Crystal record: Nb4InTe4Se4 (F-43m)

The starting structure is a calculated one, made by putting other elements into a structure from the Materials Project or the Crystallography Open Database and relaxing it with the learned potential PET-OMat.

How was it computed?
Structure relaxed by r2SCAN in our DFT code. Relaxed separately: PBEsol (our DFT code) and the machine-learned potential PET-MAD-S 1.6.

Computing times, on virtual CPUs of a shared AMD EPYC server
Method | k-points | One run
r2SCAN (our DFT code) | 5×5×5 | 84 s on 1 CPU
r2SCAN (VASP) | 5×5×5 | not given
PBEsol (our DFT code) | 5×5×5 | 62 s on 1 CPU
r2SCAN+D3(BJ)-ATM (our DFT code) | 5×5×5 | 81 s on 2 CPUs
HSE06 (our DFT code) | 5×5×5 | 2.4 min on 12 CPUs
PET-MAD-S 1.6 | n/a | under 1 s on 1 CPU
One run is the wall time to compute the 13-atom cell from scratch, at fixed geometry with those k-points, plus any analysis of its bands, orbitals and charges, which differs between methods.

The density of states is a broadened average over interpolated bands, and can be 20% or more from the value at the Fermi level itself.

Where are the atoms?
The crystal is cubic (F-43m). Its primitive cell in extended XYZ format, in Å:
13
Lattice="5.59 -5.59 0 5.59 0 5.59 0 -5.59 5.59" pbc="T T T"
Se 7.013 -7.013 7.013
Se 7.013 -4.167 4.167
Se 4.167 -7.013 4.167
Se 4.167 -4.167 7.013
Nb 4.503 -4.503 4.503
Nb 4.503 -6.677 6.677
Nb 6.677 -4.503 6.677
Nb 6.677 -6.677 4.503
In 0 0 0
Te 1.567 -1.567 1.567
Te 1.567 -4.023 4.023
Te 4.023 -1.567 4.023
Te 4.023 -4.023 1.567

What does the calculation predict?
Formation energy (eV/atom): r2SCAN gives −0.759, PBEsol gives −0.636, PET-MAD-S 1.6 gives −0.768
Volume per atom (Å³): r2SCAN gives 26.87, PBEsol gives 25.82, PET-MAD-S 1.6 gives 27.20
Density of states within 0.4 eV of E_F (states/eV per atom): r2SCAN gives 0.62, PBEsol gives 0.62
Highest phonon at Γ (cm⁻¹): PBEsol gives 281, PET-MAD-S 1.6 gives 237

It has no band gap in r2SCAN, and the states at the Fermi level are mainly Nb d. It has none in HSE06 either.

What is known of its stability?
At 0 K, PBEsol finds it unstable, with imaginary vibration at the zone centre (down to 99i cm⁻¹).